Relaxed structures: Rb3BAs2

The amount of Ga in Rb3BAs2 was varied, by putting it in place of one B atom in cells of 48 and 24 atoms. In each cell the atoms and the lattice relaxed.

Rb3BAs2 (C2/c), relaxed in r2SCAN+D4:
{"group": "C2/c", "cell": {"a": 9.75, "b": 9.415, "c": 9.645, "beta": 111.21}, "sites": [["As", "8f", 0.1258, 0.2201, 0.6429], ["B", "4e", 0, 0.2166, 0.75], ["Rb", "4e", 0, 0.1498, 0.25], ["Rb", "8f", 0.2055, 0.4469, 0.9824]]}

Ga substituting for B in Rb3BAs2 (C2/c), 12.5% Ga, relaxed in HSE06:
48
Lattice="-6.7234 0 -9.0175 3.386 -9.5764 -8.9094 -3.386 -9.5764 8.9094" pbc="T T T"
B -4.163 -11.667 -15.718
Rb -2.129 -10.084 -13.311
As -4.245 -7.453 -12.163
As -2.499 -12.252 -10.288
Rb -4.847 -14.753 -9.204
Rb 0.414 -10.072 -9.161
Rb -4.544 -5.331 -9.167
Rb -3.77 -9.05 -8.849
As -5.96 -11.607 -7.688
As -0.918 -6.925 -7.71
As -5.918 -2.228 -7.72
Rb -7.423 -8.188 -6.781
Ga -2.515 -16.398 -6.736
Rb -2.515 -12.738 -6.736
Rb 2.393 -8.188 -6.692
B -2.515 -6.89 -6.736
Rb -2.515 -3.388 -6.736
As -4.581 -16.506 -5.907
As 0.93 -11.607 -5.784
As -4.112 -6.925 -5.762
Rb -6.386 -13.837 -4.678
Rb -6.234 -4.298 -4.719
Rb -1.26 -9.05 -4.623
Rb -0.183 -14.753 -4.268
Rb -5.444 -10.072 -4.311
Rb -0.486 -5.331 -4.305
As -2.531 -12.252 -3.184
As -7.599 -7.478 -3.195
As -2.609 -2.672 -3.198
Rb -4.168 -15.772 -2.4
B -4.171 -12.284 -2.278
B -4.245 -2.708 -2.285
Rb 0.847 -10.905 -2.227
B 0.847 -7.485 -2.227
Rb -4.248 -6.196 -2.163
As -0.817 -17.055 -1.368
As -5.807 -12.248 -1.365
As -0.785 -7.453 -1.309
Rb -2.901 -10.084 -0.161
Rb -7.324 -9.156 0.035
Rb -2.031 -4.261 0.115
Rb -2.182 -13.874 0.156
As -3.835 -6.93 1.344
B -0.868 -11.667 2.246
As -2.499 -11.804 3.157
Rb -4.479 -9.156 4.312
Rb -2.54 -11.108 6.682
B -2.54 -7.525 6.682

Ga substituting for B in Rb3BAs2 (C2/c), 12.5% Ga, relaxed in PBEsol:
48
Lattice="-6.5376 0 -8.8631 3.3571 -9.4153 -8.8049 -3.3571 -9.4153 8.8049" pbc="T T T"
B -4.002 -11.457 -15.488
Rb -2.016 -9.927 -13.126
As -4.068 -7.337 -11.995
As -2.428 -12.058 -10.129
Rb -4.7 -14.516 -9.052
Rb 0.44 -9.914 -9.037
Rb -4.41 -5.248 -9.015
Rb -3.644 -8.891 -8.719
As -5.765 -11.404 -7.569
As -0.836 -6.797 -7.622
As -5.728 -2.176 -7.601
Rb -7.223 -8.06 -6.651
Ga -2.43 -16.097 -6.633
Rb -2.43 -12.522 -6.633
Rb 2.364 -8.06 -6.615
B -2.43 -6.761 -6.633
Rb -2.43 -3.332 -6.633
As -4.482 -16.224 -5.771
As 0.906 -11.404 -5.697
As -4.023 -6.797 -5.644
Rb -6.23 -13.59 -4.568
Rb -6.098 -4.219 -4.629
Rb -1.215 -8.891 -4.547
Rb -0.449 -5.248 -4.251
Rb -0.159 -14.516 -4.213
Rb -5.299 -9.914 -4.229
As -2.509 -2.635 -3.16
As -2.431 -12.058 -3.136
As -7.397 -7.364 -3.138
Rb -4.065 -15.505 -2.335
B -4.071 -12.092 -2.221
Rb 0.839 -10.731 -2.201
B 0.839 -7.372 -2.201
B -4.145 -2.677 -2.24
Rb -4.151 -6.09 -2.125
As -0.819 -16.779 -1.323
As -5.707 -12.05 -1.3
As -0.791 -7.337 -1.271
Rb -2.843 -9.927 -0.14
Rb -7.144 -8.986 0.069
Rb -1.986 -4.175 0.108
Rb -2.118 -13.635 0.168
As -3.735 -6.809 1.31
B -0.857 -11.457 2.222
As -2.489 -11.591 3.14
Rb -4.43 -8.986 4.275
Rb -2.518 -10.906 6.604
B -2.518 -7.413 6.604

Ga substituting for B in Rb3BAs2 (C2/c), 12.5% Ga, relaxed in r2SCAN:
48
Lattice="-6.5478 0 -8.9933 3.4282 -9.5211 -8.9828 -3.4282 -9.5211 8.9828" pbc="T T T"
B -3.958 -11.597 -15.753
Rb -2.003 -10.033 -13.352
As -4.085 -7.411 -12.198
As -2.359 -12.187 -10.299
Rb -4.664 -14.673 -9.194
Rb 0.516 -10.02 -9.197
Rb -4.382 -5.295 -9.157
Rb -3.67 -8.995 -8.858
As -5.816 -11.548 -7.68
As -0.841 -6.879 -7.749
As -5.776 -2.193 -7.715
Rb 2.432 -8.137 -6.755
Ga -2.417 -16.296 -6.742
Rb -2.417 -12.658 -6.742
Rb -7.266 -8.137 -6.73
B -2.417 -6.848 -6.742
Rb -2.417 -3.354 -6.742
As -4.439 -16.417 -5.84
As 0.982 -11.548 -5.805
As -3.992 -6.879 -5.736
Rb -6.104 -4.272 -4.682
Rb -6.223 -13.752 -4.619
Rb -1.164 -8.995 -4.627
Rb -0.17 -14.673 -4.29
Rb -5.349 -10.02 -4.288
Rb -0.452 -5.295 -4.327
As -2.474 -12.187 -3.186
As -7.477 -7.441 -3.154
As -2.555 -2.659 -3.205
Rb -4.097 -15.695 -2.343
B -4.17 -2.695 -2.258
B -4.092 -12.216 -2.244
Rb 0.857 -10.865 -2.246
B 0.857 -7.441 -2.246
Rb -4.165 -6.174 -2.159
As -0.784 -16.962 -1.348
As -5.707 -12.181 -1.297
As -0.749 -7.411 -1.287
Rb -2.831 -10.033 -0.133
Rb -7.202 -9.095 0.098
Rb -2.039 -4.23 0.117
Rb -2.158 -13.793 0.18
As -3.823 -6.896 1.339
B -0.876 -11.597 2.269
As -2.486 -11.714 3.213
Rb -4.488 -9.095 4.383
Rb -2.571 -11.034 6.737
B -2.571 -7.484 6.737

Ga substituting for B in Rb3BAs2 (C2/c), 25% Ga, relaxed in HSE06:
24
Lattice="0 9.5987 0 10.476 0 0.2766 -1.8808 -4.7994 -8.9007" pbc="T T T"
Rb 0.945 -4.365 -8.798
Rb 6.539 0.492 -8.483
As -1.094 2.66 -7.637
As 4.624 -2.16 -7.314
Ga 2.518 -2.095 -6.572
Rb 2.518 1.585 -6.572
Rb 7.756 -3.493 -6.434
B 7.756 2.703 -6.434
As 0.412 -2.16 -5.83
As 6.13 2.66 -5.506
Rb 8.973 0.492 -4.384
Rb -0.513 4.281 -4.314
Rb 4.091 5.234 -4.345
Rb 4.921 -0.396 -4.037
As 2.559 2.175 -3.079
As 7.716 6.86 -2.832
B 0.869 2.084 -2.266
Rb 0.756 8.217 -2.346
B 6.047 6.883 -1.977
Rb 6.161 3.417 -1.896
As 4.357 6.974 -1.164
As 9.677 2.06 -1.135
Rb 1.995 4.404 -0.205
Rb 7.429 9.08 0.071

Ga substituting for B in Rb3BAs2 (C2/c), 25% Ga, relaxed in PBEsol:
24
Lattice="0 9.4554 0 10.1749 0 0.1909 -1.7571 -4.7277 -8.7897" pbc="T T T"
Rb 1.028 -4.276 -8.697
Rb 6.407 0.501 -8.465
As -0.962 2.63 -7.549
As 4.574 -2.127 -7.333
Ga 2.498 -2.029 -6.521
Rb 2.498 1.584 -6.521
Rb 7.585 -3.456 -6.425
B 7.585 2.671 -6.425
As 0.422 -2.127 -5.708
As 5.957 2.63 -5.492
Rb 8.763 0.501 -4.386
Rb -0.468 4.2 -4.251
Rb 3.968 5.18 -4.345
Rb 4.811 -0.406 -4.051
As 2.542 2.134 -3.07
As 7.554 6.75 -2.898
Rb 0.785 8.081 -2.298
B 0.86 2.038 -2.232
Rb 5.968 3.353 -1.954
B 5.893 6.766 -2.02
As 9.373 2.022 -1.162
As 4.21 6.861 -1.182
Rb 1.941 4.322 -0.201
Rb 7.221 8.928 0

Ga substituting for B in Rb3BAs2 (C2/c), 25% Ga, relaxed in r2SCAN:
24
Lattice="0 9.5651 0 10.223 0 0.1126 -1.6948 -4.7825 -8.948" pbc="T T T"
Rb 1.095 -4.328 -8.875
Rb 6.464 0.504 -8.682
As -0.942 2.66 -7.683
As 4.604 -2.161 -7.534
Ga 2.563 -2.064 -6.669
Rb 2.563 1.613 -6.669
Rb 7.674 -3.473 -6.612
B 7.674 2.695 -6.612
As 0.521 -2.161 -5.804
As 6.067 2.66 -5.654
Rb 8.884 0.504 -4.543
Rb 4.03 5.237 -4.463
Rb -0.472 4.253 -4.327
Rb 4.848 -0.403 -4.167
As 2.543 2.159 -3.154
As 7.575 6.835 -3.013
B 0.884 2.07 -2.284
Rb 0.809 8.157 -2.335
Rb 6.011 3.374 -2.054
B 5.936 6.852 -2.105
As 9.468 2.052 -1.264
As 4.277 6.942 -1.236
Rb 1.972 4.38 -0.223
Rb 7.292 9.035 -0.062

Ga substituting for B in Rb3BAs2 (C2/c), 25% Ga, relaxed in r2SCAN+D4:
24
Lattice="0 9.5179 0 10.1374 0 0.0789 -1.6513 -4.7589 -8.9312" pbc="T T T"
Rb 1.133 -4.303 -8.866
Rb 6.436 0.503 -8.701
As -0.902 2.65 -7.668
As 4.587 -2.153 -7.567
Ga 2.563 -2.043 -6.669
Rb 2.563 1.621 -6.669
Rb 7.632 -3.453 -6.629
B 7.632 2.683 -6.629
As 0.54 -2.153 -5.771
As 6.028 2.65 -5.669
Rb 8.828 0.503 -4.558
Rb 3.993 5.215 -4.472
Rb -0.456 4.227 -4.317
Rb 4.818 -0.404 -4.186
As 2.534 2.146 -3.16
As 7.526 6.801 -3.046
B 0.883 2.057 -2.278
Rb 0.813 8.108 -2.321
Rb 5.965 3.349 -2.086
B 5.894 6.816 -2.128
As 9.389 2.042 -1.282
As 4.243 6.904 -1.246
Rb 1.959 4.355 -0.22
Rb 7.234 8.986 -0.089
